Relaxed structures from a DFT study of Si on O's site in Nb2O5 (C2/c)

They can include metastable forms and reference structures, such as a clean host or a free molecule. Learned potentials proposed many of the starting structures, and made any amorphous part.

A periodic cell (Nb20O49Si, charge +6), relaxed in r2SCAN:
70
Lattice="6.3972 -7.3394 0.0298 -7.8231 -2.4465 5.3619 -4.9713 -7.3394 -5.4214" pbc="T T T"
Nb -0.717 -13.487 -4.069
Nb -3.598 -11.029 -4.144
O -5.33 -6.86 -4.047
Nb -3.533 -6.216 -3.985
O -1.714 -14.988 -3.436
O -1.619 -10.234 -3.374
O 2.195 -11.905 -2.898
O -4.149 -9.471 -2.864
O -6.886 -9.92 -2.478
O -0.665 -7.741 -2.46
O -0.564 -12.557 -2.287
O -3.352 -11.843 -2.027
O 3.171 -9.394 -2.005
O -3.21 -6.945 -2.001
Nb -1.864 -10.88 -1.521
Nb -7.922 -8.614 -1.395
Nb -4.328 -8.442 -1.357
O -6.106 -7.449 -1.354
Nb -1.271 -6.231 -1.385
O 0.411 -5.299 -1.381
Nb -4.297 -13.551 -1.317
O -5.985 -12.651 -1.319
Nb 2.511 -11.095 -1.299
Nb 2.146 -6.114 -1.304
O -2.201 -14.166 -0.769
Si -6.596 -5.876 -0.768
O -8.835 -11.841 -0.717
O -2.486 -9.329 -0.653
O -2.327 -4.545 -0.717
O 3.983 -6.899 -0.621
O -5.108 -5.162 -0.369
O 1.408 -7.645 -0.254
O -4.824 -15 -0.179
O -4.993 -9.952 -0.203
O 1.393 -2.704 -0.245
O -1.19 -11.925 -0.067
O -7.787 -14.34 0.241
O -7.81 -9.441 0.219
O -1.381 -7.023 0.238
O -1.423 -2.119 0.169
O -3.818 -12.518 0.651
O -10.329 -10.163 0.69
O -3.939 -7.603 0.66
O 2.465 -5.211 0.739
O -3.939 -2.812 0.658
O -6.681 -6.573 0.917
Nb -8.483 -11.057 1.247
O -6.716 -11.761 1.335
Nb -4.952 -10.974 1.333
O -0.345 -9.308 1.292
Nb 1.423 -8.594 1.319
O -0.372 -4.419 1.323
Nb -2.116 -8.54 1.39
Nb -8.621 -6.119 1.37
Nb -2.074 -3.55 1.387
Nb -4.798 -6.113 1.56
O -3.153 -10.099 2.008
O -9.476 -7.693 2.005
O -3.138 -5.134 1.976
O -5.661 -9.452 2.47
O 0.739 -7.069 2.508
O -5.698 -4.512 2.455
O -2.146 -7.552 2.929
O -8.465 -5.103 2.853
O -4.678 -6.905 3.344
O -4.619 -2.048 3.379
Nb -2.828 -10.892 4.017
Nb -5.728 -3.618 4.038
O -1.063 -10.145 4.061
Nb -2.778 -6.043 4.121

A periodic cell (Nb20O49Si, charge +6), relaxed in r2SCAN:
70
Lattice="6.3972 -7.3394 0.0298 -7.8231 -2.4465 5.3619 -4.9713 -7.3394 -5.4214" pbc="T T T"
Nb -3.622 -11.077 -4.246
Nb -0.649 -13.403 -4.132
O -5.318 -6.946 -4.139
Nb -3.595 -6.174 -3.984
O -1.685 -15.042 -3.418
O -1.652 -10.178 -3.42
O -4.183 -9.547 -3.033
O 2.093 -11.971 -2.838
O -0.66 -12.573 -2.493
O -7.077 -10.055 -2.537
O -0.679 -7.652 -2.516
O 3.184 -9.358 -2.061
O -3.195 -7.01 -2.081
O -3.244 -11.918 -2.032
Nb -1.635 -11.031 -1.655
Nb -4.201 -8.591 -1.474
Nb 2.362 -10.889 -1.38
Nb -7.697 -8.485 -1.371
O -5.951 -7.77 -1.406
Nb -1.37 -6.143 -1.381
O 0.373 -5.371 -1.359
Nb -4.258 -13.569 -1.313
O -5.967 -12.632 -1.338
Nb 2.085 -6.292 -1.286
O -8.813 -11.871 -0.764
O 0.442 -10.828 -0.763
O -2.386 -9.445 -0.754
O -2.399 -14.294 -0.735
O 3.962 -6.986 -0.689
O -2.619 -4.645 -0.672
O 1.439 -2.802 -0.382
O -4.933 -10.08 -0.313
O 1.374 -7.784 -0.258
O -4.966 -14.992 -0.19
O -1.487 -2.211 0.131
O -7.762 -14.362 0.166
O -7.767 -9.485 0.171
O -1.365 -7.104 0.176
O -1.418 -11.778 0.332
O -3.894 -12.604 0.65
O -10.355 -10.174 0.557
O -3.933 -7.675 0.616
O 2.447 -5.298 0.698
O -3.991 -2.85 0.692
Si -0.075 -11.027 0.825
Nb -4.902 -11.005 1.247
O -6.696 -6.787 1.189
O -0.398 -4.467 1.249
Nb -8.413 -11.019 1.266
O -0.316 -9.48 1.349
Nb -2.151 -8.555 1.312
Nb -8.587 -6.201 1.33
O -6.691 -11.79 1.393
Nb 1.618 -8.487 1.447
Nb -2.171 -3.709 1.369
Nb -4.916 -6.435 1.697
O -3.131 -10.127 1.955
O -9.554 -7.725 1.983
O -3.226 -5.272 2.025
O -5.713 -4.472 2.004
O -5.641 -9.451 2.405
O 0.629 -7.116 2.487
O -2.18 -7.586 2.853
O -8.544 -5.198 2.85
O -4.615 -2.095 3.349
O -4.731 -6.989 3.455
Nb -2.789 -10.963 4.031
O -0.985 -10.271 3.955
Nb -2.726 -6.011 4.041
Nb -5.608 -3.53 4.151

A periodic cell (Nb48O119Si, charge +6), relaxed in r2SCAN:
168
Lattice="-12.7944 0 -0.0595 -3.5454 7.3394 -10.813 -3.5454 -7.3394 -10.813" pbc="T T T"
O -17.437 -0.341 -21
O -7.46 0.434 -20.292
O -10.273 -0.372 -19.651
O -12.821 0.298 -19.141
O -15.627 -0.284 -18.781
O -11.753 -2.079 -18.279
O -18.173 0.36 -18.308
Nb -16.348 1.181 -17.656
Nb -9.948 -1.18 -17.592
Nb -6.408 -1.208 -17.627
O -8.176 -0.443 -17.618
O -14.596 2 -17.587
Nb -12.887 1.121 -17.498
O -17.372 -2.048 -16.959
O -10.968 0.401 -16.945
O -17.541 2.727 -16.919
O -7.098 -2.714 -16.438
O -13.53 -0.354 -16.438
O -9.956 -2.153 -16.052
O -16.359 0.279 -16.079
O -9.971 2.914 -15.886
O -12.474 -2.828 -15.564
O -6.126 -0.288 -15.583
O -12.46 2.067 -15.567
Si -8.623 3.693 -15.399
O -8.83 0.582 -15.011
O -8.865 -4.431 -14.885
Nb -10.645 -3.712 -14.899
Nb -7.084 -3.707 -14.905
O -15.295 -2.021 -14.876
Nb -13.497 -1.364 -14.85
Nb -17.055 -1.287 -14.942
Nb -10.734 1.136 -14.89
O -15.294 2.947 -14.946
Nb -17.073 3.674 -14.911
Nb -13.497 3.665 -14.94
Nb -7.046 0.945 -14.501
O -11.657 4.556 -14.278
O -5.301 -2.788 -14.218
O -11.678 -0.402 -14.245
O -5.36 2.106 -14.191
O -7.851 2.904 -14.209
O -14.227 -4.608 -13.762
O -14.181 0.292 -13.793
O -14.189 5.191 -13.792
O -7.796 -2.128 -13.738
O -17.047 -5.155 -13.39
O -17.148 -0.227 -13.43
O -10.659 2.126 -13.367
O -17.042 4.639 -13.38
O -10.665 -2.743 -13.35
O -13.194 -2.086 -12.869
O -13.14 2.832 -12.904
O -6.794 -4.537 -12.844
O -6.762 5.257 -12.844
O -6.882 0.368 -12.745
Nb -14.113 1.251 -12.253
O -9.526 4.369 -12.322
Nb -7.825 -6.055 -12.191
Nb -11.404 -6.044 -12.191
O -9.593 -5.348 -12.192
Nb -14.24 -3.644 -12.205
Nb -4.983 -3.645 -12.156
O -16.011 -2.885 -12.208
Nb -11.364 -1.216 -12.182
O -9.589 -0.471 -12.196
Nb -4.838 1.327 -12.17
O -15.914 2.054 -12.218
Nb -11.388 3.705 -12.224
Nb -14.191 6.166 -12.243
Nb -7.889 -1.371 -12.083
Nb -4.943 6.179 -12.135
Nb -7.754 3.823 -12.04
O -12.391 0.356 -11.56
O -5.974 2.806 -11.579
O -12.375 5.267 -11.56
O -12.427 -4.52 -11.545
O -6.019 -2.095 -11.503
O -8.472 2.115 -11.153
O -8.622 -2.852 -11.072
O -14.948 -0.258 -11.131
O -14.894 4.62 -11.091
O -14.946 -5.145 -11.03
O -8.531 7.061 -11.032
O -11.375 -7.044 -10.664
O -11.345 2.745 -10.685
O -5.002 -4.618 -10.613
O -11.352 -2.174 -10.636
O -4.927 0.304 -10.636
O -4.978 5.174 -10.621
O -13.901 -2.775 -10.179
O -13.852 2.093 -10.193
O -7.527 4.523 -10.227
O -7.53 -5.271 -10.119
O -7.507 -0.407 -10.143
Nb -14.917 -1.182 -9.57
Nb -8.497 1.198 -9.561
Nb -14.881 3.631 -9.564
Nb -14.919 -6.173 -9.517
Nb -5.678 -6.189 -9.492
O -10.387 -4.513 -9.509
Nb -8.665 -3.822 -9.494
Nb -12.177 -3.672 -9.492
Nb -5.638 -1.184 -9.525
O -10.276 0.476 -9.52
Nb -12.062 1.207 -9.499
O -3.88 2.882 -9.482
Nb -5.632 3.611 -9.463
O -10.302 5.347 -9.526
Nb -12.075 6.079 -9.548
Nb -8.547 6.147 -9.464
O -3.888 -1.982 -9.405
O -13.092 -0.352 -8.855
O -6.7 2.082 -8.865
O -13.105 4.55 -8.865
O -13.169 -5.224 -8.815
O -6.632 -2.847 -8.798
O -9.187 -2.214 -8.374
O -2.814 0.346 -8.358
O -9.206 2.736 -8.392
O -2.85 5.171 -8.351
O -2.896 -4.604 -8.239
O -12.113 -2.711 -7.952
O -12.066 2.188 -7.965
O -5.671 -5.239 -7.897
O -5.671 -0.292 -7.944
O -5.692 4.61 -7.946
O -14.621 -1.996 -7.531
O -8.183 0.357 -7.476
O -14.584 2.849 -7.494
O -8.26 -4.562 -7.425
Nb -6.613 -3.694 -7.055
Nb -9.176 -1.181 -6.851
Nb -2.625 -3.538 -6.803
Nb -12.738 -1.104 -6.816
O -10.959 -0.44 -6.81
Nb -6.385 1.272 -6.788
Nb -2.806 1.322 -6.812
O -4.609 2.001 -6.801
Nb -9.205 3.692 -6.842
Nb -12.775 3.769 -6.849
O -10.993 4.451 -6.821
O -4.545 -3.489 -6.171
O -7.352 -2.103 -6.19
O -13.805 0.4 -6.178
O -7.421 2.801 -6.138
O -9.899 -2.719 -5.672
O -3.528 -0.282 -5.671
O -9.944 2.166 -5.662
O -12.863 -2.184 -5.329
O -6.328 0.264 -5.254
O -12.77 2.787 -5.28
O -8.894 -0.363 -4.779
O -2.57 -2.789 -4.704
O -2.52 2.094 -4.741
Nb -13.442 1.294 -4.166
O -5.297 -2.105 -4.103
Nb -7.2 -1.167 -4.098
Nb -3.389 -1.063 -4.053
O -11.716 0.455 -4.132
Nb -9.944 1.232 -4.107
O -1.704 -0.326 -3.42
O -8.139 2.082 -3.443
O -4.338 0.266 -2.93
O -7.099 -0.278 -2.539
O -9.615 0.367 -2.071
O -12.423 -0.433 -1.405
O -2.468 0.363 -0.711

A periodic cell (Nb20O49Si, charge +6), relaxed in HSE06:
70
Lattice="6.3972 -7.3394 0.0298 -7.8231 -2.4465 5.3619 -4.9713 -7.3394 -5.4214" pbc="T T T"
Nb -3.376 -6.294 -4.184
O 1.153 -13.978 -4.078
Nb -0.685 -13.515 -4.098
Nb -3.446 -11.047 -4.085
O -1.679 -15.015 -3.49
O -1.658 -10.195 -3.419
O -4.191 -9.477 -2.85
O -6.99 -10.023 -2.653
O -0.786 -7.6 -2.658
O -0.566 -12.738 -2.358
O -3.156 -11.848 -2.055
O 3.122 -9.558 -2.05
O -3.281 -6.928 -2.127
Nb -1.478 -10.783 -1.478
O 0.4 -10.362 -1.501
Nb -7.918 -8.734 -1.515
O 0.339 -5.436 -1.452
O -5.986 -12.716 -1.376
Nb -4.282 -8.463 -1.409
O -6.084 -7.626 -1.378
Nb -1.467 -6.098 -1.4
Nb -4.24 -13.31 -1.324
Nb 2.105 -6.078 -1.339
Nb 2.165 -10.781 -0.992
O -2.034 -14.252 -0.813
O -8.828 -11.908 -0.795
Si -6.723 -6.075 -0.786
O -2.434 -9.393 -0.707
O 3.994 -6.994 -0.663
O -2.557 -4.577 -0.697
O -5.17 -5.333 -0.414
O -4.704 -14.885 -0.164
O -4.942 -9.969 -0.174
O 1.43 -7.559 -0.159
O 1.49 -2.758 -0.178
O -1.261 -12.051 -0.093
O -7.834 -14.368 0.107
O -7.838 -9.548 0.065
O -1.462 -7.06 0.083
O -1.489 -2.227 0.066
O -10.32 -10.2 0.537
O -3.804 -12.504 0.609
O -3.93 -7.644 0.621
O 2.517 -5.224 0.69
O -4.053 -2.756 0.657
O -6.714 -6.644 0.946
Nb -8.432 -11.057 1.246
O -6.679 -11.694 1.277
Nb -4.924 -10.941 1.322
O -0.365 -9.202 1.34
Nb -2.136 -8.563 1.337
Nb -8.627 -6.113 1.336
O -0.28 -4.399 1.337
Nb -1.971 -3.691 1.251
Nb 1.349 -8.389 1.416
Nb -4.778 -6.154 1.429
O -3.173 -5.174 1.885
O -3.139 -10.118 2.019
O -9.691 -7.593 1.998
O -5.687 -4.595 2.429
O -5.631 -9.527 2.545
O 0.779 -6.988 2.575
O -2.174 -7.544 2.8
O -8.492 -5.14 2.774
O -4.707 -6.968 3.25
O -4.653 -2.093 3.329
Nb -2.837 -10.915 3.997
Nb -2.811 -6.081 4.042
Nb -5.692 -3.738 3.967
O -1.062 -10.334 4.079

A periodic cell (Nb20O49Si, charge +4), relaxed in HSE06:
70
Lattice="6.3972 -7.3394 0.0298 -7.8231 -2.4465 5.3619 -4.9713 -7.3394 -5.4214" pbc="T T T"
Nb -0.669 -13.441 -4.133
Nb -3.531 -11.047 -4.115
O -5.304 -6.814 -4.124
Nb -3.519 -6.202 -4.041
O -1.724 -15.031 -3.442
O -1.663 -10.161 -3.363
O -4.181 -9.564 -2.89
O 2.14 -12.01 -2.812
O -0.701 -12.528 -2.608
O -7.173 -10.049 -2.627
O -0.717 -7.632 -2.591
O 3.154 -9.442 -2.08
O -3.204 -7.027 -2.076
O -3.184 -11.961 -1.985
Nb -1.531 -11.049 -1.452
O -6.018 -12.784 -1.382
Nb 2.332 -10.973 -1.402
Nb -4.227 -8.557 -1.414
Nb -7.788 -8.533 -1.359
O -5.994 -7.892 -1.406
Nb -1.4 -6.171 -1.385
O 0.361 -5.479 -1.358
Nb -4.263 -13.478 -1.303
Nb 2.16 -6.108 -1.336
O 0.419 -10.634 -1.022
O -8.839 -11.893 -0.764
O -2.397 -14.324 -0.712
O -2.398 -9.513 -0.736
O 3.961 -7.003 -0.718
O -2.572 -4.657 -0.664
O -4.914 -10.064 -0.203
O 1.48 -7.64 -0.168
O 1.477 -2.741 -0.17
O -4.894 -14.931 -0.116
O -7.846 -14.417 0.026
O -7.814 -9.525 0.107
O -1.368 -7.175 0.094
O -1.67 -2.234 0.077
O -1.173 -11.816 0.3
O -3.851 -12.541 0.625
O -10.336 -10.148 0.615
O -3.889 -7.697 0.575
O 2.461 -5.238 0.673
Si 0.438 -11.138 0.785
O -4.287 -2.947 0.751
O -6.715 -6.756 1.213
O -6.718 -11.697 1.334
Nb -8.503 -11.071 1.284
Nb -4.94 -11.002 1.298
O -0.249 -9.554 1.287
Nb -2.092 -8.655 1.297
Nb -8.587 -6.163 1.313
O -0.364 -4.356 1.326
Nb -2.137 -3.742 1.349
Nb 1.539 -8.405 1.431
Nb -4.932 -6.341 1.422
O -3.128 -10.129 1.981
O -9.534 -7.67 1.993
O -3.198 -5.246 1.978
O -5.784 -4.448 2.378
O -5.608 -9.475 2.499
O 0.638 -7.124 2.564
O -2.167 -7.623 2.734
O -8.572 -5.17 2.797
O -4.72 -6.909 3.333
O -4.665 -2.093 3.415
Nb -2.839 -10.976 4.02
Nb -2.85 -6.056 3.973
Nb -5.634 -3.577 4.071
O -7.449 -3.014 4.078

A periodic cell (Nb20O49Si, charge +3, net moment 1 μB), relaxed in HSE06:
70
Lattice="6.3972 -7.3394 0.0298 -7.8231 -2.4465 5.3619 -4.9713 -7.3394 -5.4214" pbc="T T T"
Nb -0.673 -13.442 -4.123
Nb -3.52 -11.047 -4.117
O -5.3 -6.797 -4.12
Nb -3.511 -6.179 -4.049
O -1.731 -10.142 -3.466
O -1.715 -15.034 -3.435
O -4.201 -9.561 -2.889
O 2.152 -11.999 -2.802
O -0.702 -12.508 -2.622
O -7.17 -10.044 -2.619
O -0.724 -7.64 -2.589
O 3.156 -9.435 -2.08
O -3.206 -7.021 -2.076
O -3.253 -11.981 -2.029
Nb -1.505 -11.005 -1.456
O -6.03 -12.783 -1.392
Nb 2.353 -10.968 -1.385
Nb -4.22 -8.553 -1.418
Nb -7.79 -8.525 -1.358
O -5.997 -7.882 -1.391
Nb -1.395 -6.173 -1.399
O 0.365 -5.481 -1.354
Nb -4.254 -13.433 -1.34
Nb 2.164 -6.111 -1.334
O 0.473 -10.666 -0.962
O -8.842 -11.891 -0.767
O -2.393 -14.319 -0.721
O -2.424 -9.485 -0.73
O 3.965 -7.005 -0.723
O -2.557 -4.661 -0.653
O -4.931 -10.059 -0.2
O 1.494 -7.652 -0.17
O 1.455 -2.75 -0.186
O -4.888 -14.914 -0.112
O -7.847 -14.421 0.023
O -7.822 -9.535 0.101
O -1.36 -7.173 0.088
O -1.673 -2.23 0.079
O -1.134 -11.837 0.355
O -3.851 -12.53 0.613
O -10.342 -10.141 0.609
O -3.88 -7.702 0.569
O 2.459 -5.251 0.665
Si 0.432 -11.161 0.799
O -4.272 -2.969 0.777
O -6.723 -6.796 1.244
O -6.72 -11.708 1.342
Nb -8.506 -11.085 1.281
Nb -4.936 -11.002 1.293
O -0.241 -9.555 1.29
Nb -2.094 -8.654 1.278
Nb -8.568 -6.131 1.299
O -0.375 -4.347 1.327
Nb 1.531 -8.411 1.438
Nb -4.94 -6.357 1.426
Nb -2.143 -3.746 1.362
O -3.132 -10.13 1.976
O -9.52 -7.658 1.991
O -3.189 -5.256 1.989
O -5.78 -4.458 2.396
O -5.612 -9.483 2.502
O 0.632 -7.139 2.541
O -2.168 -7.63 2.726
O -8.576 -5.174 2.805
O -4.714 -6.918 3.356
O -4.665 -2.092 3.416
Nb -2.838 -10.976 4.021
Nb -2.857 -6.064 3.969
Nb -5.633 -3.579 4.081
O -7.454 -3.011 4.08

A periodic cell (Nb20O49Si, charge +2), relaxed in HSE06:
70
Lattice="6.3972 -7.3394 0.0298 -7.8231 -2.4465 5.3619 -4.9713 -7.3394 -5.4214" pbc="T T T"
Nb -3.552 -11.047 -4.098
Nb -3.555 -6.067 -4.066
Nb -0.728 -13.495 -4.007
O -5.323 -6.76 -4.043
O -1.734 -15.003 -3.39
O -1.76 -10.114 -3.444
O 2.138 -11.841 -2.889
O -4.222 -9.485 -2.86
O -7.166 -10.018 -2.629
O -0.854 -7.61 -2.579
O -0.742 -12.481 -2.531
O -3.275 -11.885 -2.053
O 3.262 -9.347 -2.059
O -3.521 -6.798 -1.751
Nb 1.932 -10.652 -1.51
Nb -4.236 -13.439 -1.399
Nb -1.547 -11.005 -1.368
O 0.16 -10.163 -1.393
Nb -7.846 -8.515 -1.387
Nb -1.191 -6.143 -1.412
O -6.019 -12.759 -1.341
Nb -4.319 -8.682 -1.287
O -6.074 -7.886 -1.345
O 0.47 -5.381 -1.309
Nb 2.246 -6.218 -1.239
O -2.484 -14.341 -0.698
O -8.839 -11.88 -0.687
O -2.518 -9.45 -0.711
O 4.004 -6.998 -0.637
Si -3.994 -5.597 -0.647
O -2.507 -4.758 -0.631
O -4.968 -14.935 -0.171
O -5.033 -10.114 -0.188
O 1.47 -7.657 -0.148
O 1.443 -2.708 -0.145
O -7.843 -14.392 0.116
O -1.482 -11.947 0.137
O -7.883 -9.535 0.084
O -1.406 -7.106 0.085
O -1.497 -2.229 0.064
O -4.041 -2.852 0.551
O -3.942 -12.563 0.684
O -10.383 -10.082 0.657
O 2.458 -5.227 0.716
O -3.952 -7.807 0.768
Nb -8.558 -11.097 1.25
O -6.748 -6.748 1.197
O -0.347 -9.241 1.324
Nb -2.212 -8.532 1.328
Nb -8.597 -6.132 1.297
O -0.385 -4.319 1.342
Nb -2.179 -3.689 1.335
O -6.747 -11.656 1.433
Nb -4.918 -11.036 1.367
Nb 1.394 -8.667 1.387
Nb -5.032 -6.22 1.644
O -3.14 -10.137 1.994
O -9.558 -7.675 2.037
O -3.183 -5.191 2.028
O -5.635 -9.487 2.548
O 0.727 -7.078 2.549
O -5.677 -4.624 2.571
O -2.124 -7.573 2.83
O -8.509 -5.171 2.783
O -4.676 -2.11 3.325
O -4.592 -7.053 3.377
Nb -2.813 -10.98 4.009
O -1.034 -10.302 4.052
Nb -2.81 -6.089 4.056
Nb -5.665 -3.598 4.084

A periodic cell (Nb20O49Si, charge +3, net moment 1 μB), relaxed in HSE06:
70
Lattice="6.3972 -7.3394 0.0298 -7.8231 -2.4465 5.3619 -4.9713 -7.3394 -5.4214" pbc="T T T"
Nb -3.445 -11.031 -4.089
O -5.346 -6.868 -4.123
Nb -3.581 -6.204 -4.099
Nb -0.724 -13.5 -4.037
O -1.74 -15.042 -3.372
O -1.721 -10.117 -3.429
O 2.068 -12.059 -2.965
O -4.202 -9.497 -2.903
O -0.716 -12.467 -2.583
O -0.775 -7.596 -2.587
O -7.052 -10.024 -2.491
Nb 1.646 -10.444 -2.356
O -3.252 -6.967 -2.059
O -3.248 -11.926 -2.03
O 3.144 -9.408 -2.047
Nb -4.256 -13.474 -1.368
Nb -7.809 -8.501 -1.35
Nb -4.254 -8.486 -1.441
O -6.045 -7.82 -1.39
Nb -1.443 -6.078 -1.399
O -6.028 -12.788 -1.338
Nb -1.604 -11.016 -1.327
O 0.131 -10.2 -1.314
O 0.342 -5.488 -1.312
Nb 2.122 -6.223 -1.223
O -2.47 -14.342 -0.682
O -8.831 -11.91 -0.72
O -2.533 -9.448 -0.677
O 3.958 -7.054 -0.669
O -2.56 -4.7 -0.465
O -5.019 -10.018 -0.273
O -4.929 -14.983 -0.18
O 1.474 -2.768 -0.177
O 1.492 -7.736 -0.122
Si -4.178 -4.455 -0.017
O -7.836 -14.438 0.102
O -7.805 -9.533 0.126
O -1.434 -7.137 0.063
O -1.477 -11.953 0.17
O -1.494 -2.266 0.167
O -10.327 -10.161 0.635
O -3.997 -7.637 0.628
O -3.98 -12.523 0.675
O 2.472 -5.278 0.685
O -3.998 -2.995 0.812
Nb -8.618 -10.985 1.268
Nb -4.785 -10.828 1.256
Nb -2.065 -8.544 1.286
O -6.806 -6.802 1.254
Nb -8.642 -6.135 1.314
O -0.322 -9.264 1.415
O -0.244 -4.419 1.425
O -6.681 -11.732 1.483
Nb 1.469 -8.646 1.461
Nb -1.968 -3.732 1.512
Nb -5.04 -6.411 1.595
O -3.141 -10.096 1.96
O -9.593 -7.662 2.011
O -3.1 -5.208 2.059
O -5.652 -9.461 2.526
O -5.663 -4.658 2.511
O 0.734 -7.115 2.558
O -2.19 -7.587 2.777
O -8.606 -5.173 2.812
O -4.682 -7.022 3.411
O -4.632 -2.136 3.382
Nb -5.647 -3.683 3.995
Nb -2.837 -11.03 4.097
Nb -2.835 -6.088 4.054
O -7.46 -3.059 4.055

A periodic cell (Nb20O49Si, charge +6), relaxed in DD-RSH-CAM:
70
Lattice="6.3972 -7.3394 0.0298 -7.8231 -2.4465 5.3619 -4.9713 -7.3394 -5.4214" pbc="T T T"
Nb -3.365 -6.279 -4.186
O 1.17 -13.937 -4.082
Nb -0.677 -13.515 -4.095
Nb -3.431 -11.05 -4.07
O -1.67 -15.007 -3.489
O -1.657 -10.189 -3.399
O -4.181 -9.481 -2.815
O -7.01 -10.013 -2.684
O -0.797 -7.585 -2.684
O -0.552 -12.767 -2.353
O -3.153 -11.854 -2.056
O 3.112 -9.569 -2.051
O -3.279 -6.932 -2.137
Nb -1.482 -10.792 -1.473
O 0.393 -10.391 -1.49
Nb -7.917 -8.737 -1.523
O -5.999 -12.744 -1.384
Nb -4.272 -8.457 -1.398
O -6.074 -7.636 -1.362
Nb -1.477 -6.096 -1.414
O 0.342 -5.47 -1.445
Nb -4.257 -13.307 -1.321
Nb 2.108 -6.082 -1.33
Nb 2.16 -10.781 -1
O -2.013 -14.278 -0.811
O -8.829 -11.918 -0.787
Si -6.723 -6.09 -0.789
O -2.426 -9.412 -0.691
O 4.009 -7.012 -0.651
O -2.566 -4.58 -0.698
O -5.178 -5.342 -0.404
O -4.683 -14.872 -0.161
O -1.273 -12.076 -0.114
O -4.928 -9.954 -0.148
O 1.449 -7.543 -0.132
O 1.512 -2.743 -0.141
O -7.845 -9.57 0.037
O -1.506 -2.246 0.044
O -7.851 -14.378 0.085
O -1.485 -7.068 0.051
O -10.32 -10.179 0.527
O -3.804 -12.493 0.591
O -3.929 -7.633 0.622
O -4.071 -2.747 0.632
O 2.529 -5.219 0.696
O -6.721 -6.623 0.949
Nb -8.434 -11.048 1.24
Nb -1.969 -3.69 1.24
O -6.682 -11.654 1.283
Nb -4.918 -10.927 1.33
O -0.37 -9.153 1.344
Nb -2.147 -8.551 1.329
Nb -8.632 -6.102 1.321
O -0.275 -4.365 1.345
Nb 1.352 -8.382 1.428
Nb -4.784 -6.146 1.423
O -3.192 -5.166 1.872
O -3.139 -10.108 2.029
O -9.689 -7.586 1.994
O -5.681 -4.619 2.462
O -5.617 -9.538 2.572
O 0.803 -6.99 2.595
O -8.512 -5.135 2.747
O -2.192 -7.528 2.778
O -4.71 -6.979 3.242
O -4.646 -2.103 3.318
Nb -2.837 -10.92 3.994
Nb -2.831 -6.091 4.036
Nb -5.684 -3.743 3.98
O -7.46 -3.037 4.051

A periodic cell (Nb20O49Si, charge +4), relaxed in DD-RSH-CAM:
70
Lattice="6.3972 -7.3394 0.0298 -7.8231 -2.4465 5.3619 -4.9713 -7.3394 -5.4214" pbc="T T T"
Nb -0.673 -13.429 -4.14
Nb -3.519 -11.036 -4.105
O -5.302 -6.769 -4.126
Nb -3.515 -6.2 -4.036
O -1.722 -15.018 -3.437
O -1.658 -10.148 -3.357
O -4.164 -9.581 -2.864
O 2.159 -12.012 -2.797
O -7.197 -10.043 -2.656
O -0.709 -12.51 -2.632
O -0.734 -7.617 -2.621
O 3.152 -9.456 -2.082
O -3.208 -7.04 -2.086
O -3.167 -11.972 -1.967
O -6.018 -12.824 -1.38
Nb -1.529 -11.056 -1.446
Nb 2.339 -10.984 -1.394
Nb -4.223 -8.568 -1.404
Nb -7.796 -8.542 -1.37
O -5.995 -7.939 -1.413
Nb -1.404 -6.185 -1.397
O 0.361 -5.519 -1.357
Nb -4.258 -13.484 -1.287
Nb 2.167 -6.105 -1.331
O 0.428 -10.661 -1.011
O -8.843 -11.901 -0.769
O -2.387 -14.333 -0.701
O -2.395 -9.529 -0.734
O 3.959 -7.018 -0.708
O -2.57 -4.664 -0.659
O -4.894 -10.057 -0.173
O -4.873 -14.925 -0.099
O 1.492 -7.616 -0.14
O 1.496 -2.734 -0.146
O -7.868 -14.427 -0.005
O -7.829 -9.538 0.08
O -1.387 -7.191 0.068
O -1.692 -2.25 0.059
O -1.155 -11.8 0.306
O -3.846 -12.537 0.624
O -10.342 -10.139 0.6
O -3.896 -7.693 0.56
O 2.462 -5.226 0.672
O -4.318 -2.936 0.747
Si 0.42 -11.092 0.789
O -6.718 -6.736 1.23
O -6.722 -11.657 1.326
Nb -8.51 -11.066 1.273
Nb -4.935 -11 1.312
O -0.251 -9.534 1.277
Nb -2.106 -8.653 1.286
Nb -8.589 -6.159 1.317
O -0.358 -4.324 1.335
Nb -2.133 -3.747 1.343
Nb 1.549 -8.394 1.438
Nb -4.935 -6.343 1.418
O -3.129 -10.119 1.989
O -9.532 -7.658 2
O -3.191 -5.241 1.985
O -5.788 -4.415 2.355
O -5.595 -9.491 2.529
O 0.667 -7.129 2.588
O -2.17 -7.622 2.707
O -8.586 -5.165 2.782
O -4.717 -6.912 3.328
O -4.674 -2.102 3.418
Nb -2.85 -10.985 4.019
Nb -2.857 -6.059 3.96
Nb -5.632 -3.584 4.064
O -7.456 -3.06 4.084
